Mn2MoS4Se2 (P3m1)

Mn2MoS4Se2 was built from V2MoS4Se2 (P3m1) by replacing V by Mn.

How was it computed?
rev-vdW-DF2: plane-wave DFT (VASP), gave the structure
r2SCAN+rVV10: meta-GGA DFT (VASP), relaxed for itself

Computing times, on virtual CPUs of a shared Intel Xeon server
Method | k-points | One run
rev-vdW-DF2 (VASP) | 12×12×2 | not given
r2SCAN+rVV10 (VASP) | 12×12×2 | not given
PBEsol+DMFT (w2dynamics) | 12×12×2 | 21 min on 8 CPUs
One run is the wall time to compute the 9-atom cell from scratch, at fixed geometry with those k-points, plus any analysis of its bands, orbitals and charges, which differs between methods. DMFT's k-points and times are for primitive cells, which can have fewer atoms, and one run covers its bands and all the iterations of its loop.

The formation energy's elemental references include antiferromagnetic fcc Mn and the S8 molecule. The density of states is a broadened average over interpolated bands, and can be 20% or more from the value at the Fermi level itself. The spins were started parallel, and another order may lie lower.

Where are the atoms?
The crystal is trigonal (P3m1). Its primitive cell in extended XYZ format, in Å:
9
Lattice="3.1636 0 0 -1.5818 2.7397 0 0 0 18.6594" pbc="T T T"
S 0 0 4.429
S 0 0 7.206
S 0 1.826 1.51
S 0 1.826 17.39
Mn 0 0 0.118
Mn 0 1.826 5.822
Se 0 1.826 10.267
Se 0 1.826 13.726
Mo 0 0 11.996

What does the calculation predict?
Property | Method and value
Formation energy (eV/atom) | rev-vdW-DF2 gives −0.612
Spin moment per atom (μB) | rev-vdW-DF2 gives 0.24, r2SCAN+rVV10 gives 0.67
Volume per atom (Å³) | rev-vdW-DF2 gives 17.97
Density of states at E_F (states/eV per atom) | rev-vdW-DF2 gives 0.44, r2SCAN+rVV10 gives 0.25

It has no band gap in rev-vdW-DF2, and the states at the Fermi level are mainly Mn d. OFR2 in the program VASP has no result, as it failed a test of convergence. The hybrid HSE06 in the program VASP has no result, as it failed a test of convergence. Dynamical mean-field theory (PBEsol+DMFT in w2dynamics; U = 6 eV and J = 0.76 eV on Mn d; U = 3.2 eV and J = 0.53 eV on Mo d; a static U of 3 eV on S p and 3 eV on Se p) describes the paramagnet at 600 K. Such results depend on U and J, and some true Mott insulators stay metals. The paramagnet is a bad metal, in which d electrons of Mn scatter too strongly to form quasiparticles, so it has no mass enhancement. It has unscreened d moments of up to 1.8 μB.